Relaxed structures: PbSc2B2O7

In PbSc2B2O7, every O atom was replaced by S or Se. Each began in the structure of PbSc2B2O7, and the atoms and the lattice relaxed within its symmetry.

PbSc2B2S7 (R32), unstable to distortion according to a learned potential, relaxed in PBE (VASP):
{"group": "R32", "cell": {"a": 6.264, "c": 31.984}, "sites": [["B", "6c", 0, 0, 0.2683], ["Pb", "3a", 0, 0, 0], ["S", "3b", 0, 0, 0.5], ["S", "18f", 0.026, 0.7236, 0.7321], ["Sc", "6c", 0, 0, 0.4269]]}

PbSc2B2Se7 (R32), unstable to distortion according to a learned potential, relaxed in PBE (VASP):
{"group": "R32", "cell": {"a": 6.59, "c": 33.138}, "sites": [["B", "6c", 0, 0, 0.2677], ["Pb", "3a", 0, 0, 0], ["Sc", "6c", 0, 0, 0.4259], ["Se", "3b", 0, 0, 0.5], ["Se", "18f", 0.0182, 0.6268, 0.4006]]}
